Relaxed structures: NaS

The crystal structure of NaS was changed from P-62m to zinc blende, R-3m or wurtzite. The composition was held, and the atoms and the lattice relaxed within each structure's symmetry.

NaS (F-43m), unstable to distortion according to a learned potential, relaxed in PBE (GPAW):
{"group": "F-43m", "cell": {"a": 6.34}, "sites": [["Na", "4a", 0, 0, 0], ["S", "4d", 0.25, 0.25, 0.75]]}
